Relaxed structures: MoIr3

Superlattices of MoIr3 and MnIr3 were built with (0001) interfaces. Each has n planes of Mo and then n of Mn, and n was varied. Each stands free: its atoms and lattice relaxed, so the two kinds of layer share one in-plane lattice. The two pure crystals are given unstrained, in the same structure.

MoIr3 (P63/mmc), relaxed in r2SCAN (VASP):
{"group": "P6_3/mmc", "cell": {"a": 5.512, "c": 4.396}, "sites": [["Ir", "6h", 0.1664, 0.3328, 0.25], ["Mo", "2d", "1/3", "2/3", 0.75]]}

MnMoIr6 (P-6m2), 1 + 1 superlattice, spin-polarized, relaxed in PBEsol (VASP):
{"group": "P-6m2", "cell": {"a": 5.439, "c": 4.337}, "sites": [["Ir", "3j", 0.3294, 0.1647, 0], ["Ir", "3k", 0.5008, 0.0015, 0.5], ["Mn", "1b", 0, 0, 0.5], ["Mo", "1c", "1/3", "2/3", 0]]}

MnMoIr6 (P-3m1), 2 + 2 superlattice, spin-polarized, relaxed in PBEsol (VASP):
{"group": "P-3m1", "cell": {"a": 5.438, "c": 8.681}, "sites": [["Ir", "6i", 0.1665, 0.333, 0.1255], ["Ir", "6i", 0.1678, 0.3355, 0.624], ["Mn", "2d", "1/3", "2/3", 0.3767], ["Mo", "2d", "1/3", "2/3", 0.875]]}

MnIr3 (P63/mmc), spin-polarized, not the ground state, relaxed in r2SCAN (VASP):
{"group": "P6_3/mmc", "cell": {"a": 5.465, "c": 4.335}, "sites": [["Ir", "6h", 0.1686, 0.3373, 0.25], ["Mn", "2d", "1/3", "2/3", 0.75]]}
